Ti2HfCN2 (I4/mmm)

The starting structure is that of TiN (Fm-3m), with 1/3 of the Ti replaced by Hf and 1/3 of the N replaced by C in one ordered arrangement.

How was it computed?
Structure relaxed by PBE in the program VASP. Relaxed separately: the machine-learned potential PET-OMat-S.

Computing times, on virtual CPUs of a shared server
Method | k-points | One run
PBE (VASP) | 15×15×15 | 3.7 min on 6 CPUs
PET-OMat-S | n/a | under 1 s on 1 CPU
One run is the wall time to compute the 6-atom cell from scratch, at fixed geometry with those k-points, plus any analysis of its bands, orbitals and charges, which differs between methods.

The density of states is a broadened average over interpolated bands, and can be 20% or more from the value at the Fermi level itself. The formation energy's elemental references include diamond-cubic C.

Where are the atoms?
The crystal is tetragonal (I4/mmm). Its primitive cell in extended XYZ format, in Å:
6
Lattice="-1.5671 1.5671 6.5146 1.5671 -1.5671 6.5146 1.5671 1.5671 -6.5146" pbc="T T T"
C 0 0 6.515
N 0 0 10.802
N 0 0 2.227
Ti 0 0 4.314
Ti 0 0 8.715
Hf 0 0 0

What is known of its stability?
At 0 K, PET-OMat-S finds no imaginary vibration in a supercell of 48 atoms.

What does the calculation predict?
Formation energy (eV/atom): PBE gives −1.438, PET-OMat-S gives −1.475
Volume per atom (Å³): PBE gives 10.67, PET-OMat-S gives 10.69
Bulk modulus (GPa): PET-OMat-S gives 253
Density of states at E_F (states/eV per atom): PBE gives 0.39

It has no band gap in PBE, and the states at the Fermi level are mainly Ti d.